Relaxed structures: TiNiGe2Si2

In TiNiGe2Si2, every Ti atom was replaced by V or Hf. Each began in the structure of TiNiGe2Si2, and the atoms and the lattice relaxed within its symmetry.

HfNiGe2Si2 (F222), held on the lattice of TiNiGe2Si2, relaxed in PBE (GPAW):
{"group": "F222", "cell": {"a": 4.874, "b": 8.112, "c": 8.849}, "sites": [["Ge", "8f", 0, 0.1657, 0], ["Hf", "4d", 0.25, 0.25, 0.75], ["Ni", "4b", 0, 0, 0.5], ["Si", "8i", 0.25, 0.0848, 0.25]]}
